Relaxed structures: Ti3Ge

In Ti3Ge, one Ge atom in 8 was replaced by Zn, Ga or Sb. All runs used one cell of 32 atoms, in which the atoms and the lattice relaxed.

Ti3Ge (Pm-3n), relaxed in r2SCAN+rVV10+SOC:
{"group": "Pm-3n", "cell": {"a": 5.018}, "sites": [["Ge", "2a", 0, 0, 0], ["Ti", "6c", 0, 0.5, 0.25]]}

Ti3Ge (Pm-3n), relaxed in HSE06:
{"group": "Pm-3n", "cell": {"a": 5.027}, "sites": [["Ge", "2a", 0, 0, 0], ["Ti", "6c", 0, 0.5, 0.25]]}

Ti3Ge (Pm-3n), relaxed in HSEsol:
{"group": "Pm-3n", "cell": {"a": 4.981}, "sites": [["Ge", "2a", 0, 0, 0], ["Ti", "6c", 0, 0.5, 0.25]]}

Zn substituting for Ge in Ti3Ge (Pm-3n), 1 in 8, relaxed in r2SCAN:
{"group": "Im-3", "cell": {"a": 10.068}, "sites": [["Ge", "6b", 0, 0, 0.5], ["Ge", "8c", 0.25, 0.25, 0.25], ["Ti", "24g", 0, 0.2495, 0.3738], ["Ti", "24g", 0, 0.2525, 0.1232], ["Zn", "2a", 0, 0, 0]]}

Zn substituting for Ge in Ti3Ge (Pm-3n), 1 in 8, relaxed in PBEsol:
{"group": "Im-3", "cell": {"a": 9.971}, "sites": [["Ge", "6b", 0, 0, 0.5], ["Ge", "8c", 0.25, 0.25, 0.25], ["Ti", "24g", 0, 0.2494, 0.3741], ["Ti", "24g", 0, 0.2521, 0.1236], ["Zn", "2a", 0, 0, 0]]}

Zn substituting for Ge in Ti3Ge (Pm-3n), 1 in 8, relaxed in HSE06:
{"group": "Im-3", "cell": {"a": 10.063}, "sites": [["Ge", "6b", 0, 0, 0.5], ["Ge", "8c", 0.25, 0.25, 0.25], ["Ti", "24g", 0, 0.2503, 0.3731], ["Ti", "24g", 0, 0.2556, 0.1224], ["Zn", "2a", 0, 0, 0]]}

Zn substituting for Ge in Ti3Ge (Pm-3n), 1 in 8, relaxed in HSEsol:
{"group": "Im-3", "cell": {"a": 9.968}, "sites": [["Ge", "6b", 0, 0, 0.5], ["Ge", "8c", 0.25, 0.25, 0.25], ["Ti", "24g", 0, 0.2505, 0.3727], ["Ti", "24g", 0, 0.2552, 0.1218], ["Zn", "2a", 0, 0, 0]]}

Ga substituting for Ge in Ti3Ge (Pm-3n), 1 in 8, relaxed in r2SCAN:
{"group": "Im-3", "cell": {"a": 10.072}, "sites": [["Ga", "2a", 0, 0, 0], ["Ge", "6b", 0, 0, 0.5], ["Ge", "8c", 0.25, 0.25, 0.25], ["Ti", "24g", 0, 0.2496, 0.3743], ["Ti", "24g", 0, 0.2522, 0.124]]}

Ga substituting for Ge in Ti3Ge (Pm-3n), 1 in 8, relaxed in PBEsol:
{"group": "Im-3", "cell": {"a": 9.976}, "sites": [["Ga", "2a", 0, 0, 0], ["Ge", "6b", 0, 0, 0.5], ["Ge", "8c", 0.25, 0.25, 0.25], ["Ti", "24g", 0, 0.2496, 0.3744], ["Ti", "24g", 0, 0.2519, 0.1242]]}

Ga substituting for Ge in Ti3Ge (Pm-3n), 1 in 8, relaxed in HSE06:
{"group": "Im-3", "cell": {"a": 10.064}, "sites": [["Ga", "2a", 0, 0, 0], ["Ge", "6b", 0, 0, 0.5], ["Ge", "8c", 0.25, 0.25, 0.25], ["Ti", "24g", 0, 0.2503, 0.3732], ["Ti", "24g", 0, 0.2559, 0.1228]]}

Ga substituting for Ge in Ti3Ge (Pm-3n), 1 in 8, relaxed in HSEsol:
{"group": "Im-3", "cell": {"a": 9.969}, "sites": [["Ga", "2a", 0, 0, 0], ["Ge", "6b", 0, 0, 0.5], ["Ge", "8c", 0.25, 0.25, 0.25], ["Ti", "24g", 0, 0.2502, 0.3729], ["Ti", "24g", 0, 0.2552, 0.1226]]}

Sb substituting for Ge in Ti3Ge (Pm-3n), 1 in 8, relaxed in r2SCAN:
{"group": "Im-3", "cell": {"a": 10.11}, "sites": [["Ge", "6b", 0, 0, 0.5], ["Ge", "8c", 0.25, 0.25, 0.25], ["Sb", "2a", 0, 0, 0], ["Ti", "24g", 0, 0.2495, 0.3771], ["Ti", "24g", 0, 0.2556, 0.1283]]}

Sb substituting for Ge in Ti3Ge (Pm-3n), 1 in 8, relaxed in PBEsol:
{"group": "Im-3", "cell": {"a": 10.014}, "sites": [["Ge", "6b", 0, 0, 0.5], ["Ge", "8c", 0.25, 0.25, 0.25], ["Sb", "2a", 0, 0, 0], ["Ti", "24g", 0, 0.2493, 0.3772], ["Ti", "24g", 0, 0.2553, 0.1286]]}

Sb substituting for Ge in Ti3Ge (Pm-3n), 1 in 8, relaxed in r2SCAN+rVV10+SOC:
{"group": "Im-3", "cell": {"a": 10.08}, "sites": [["Ge", "6b", 0, 0, 0.5], ["Ge", "8c", 0.25, 0.25, 0.25], ["Sb", "2a", 0, 0, 0], ["Ti", "24g", 0, 0.2495, 0.377], ["Ti", "24g", 0, 0.2555, 0.1283]]}

Sb substituting for Ge in Ti3Ge (Pm-3n), 1 in 8, relaxed in HSE06:
{"group": "Im-3", "cell": {"a": 10.095}, "sites": [["Ge", "6b", 0, 0, 0.5], ["Ge", "8c", 0.25, 0.25, 0.25], ["Sb", "2a", 0, 0, 0], ["Ti", "24g", 0, 0.2484, 0.3778], ["Ti", "24g", 0, 0.2586, 0.1287]]}

Sb substituting for Ge in Ti3Ge (Pm-3n), 1 in 8, relaxed in HSEsol:
{"group": "Im-3", "cell": {"a": 10.002}, "sites": [["Ge", "6b", 0, 0, 0.5], ["Ge", "8c", 0.25, 0.25, 0.25], ["Sb", "2a", 0, 0, 0], ["Ti", "24g", 0, 0.2481, 0.3785], ["Ti", "24g", 0, 0.2573, 0.1296]]}
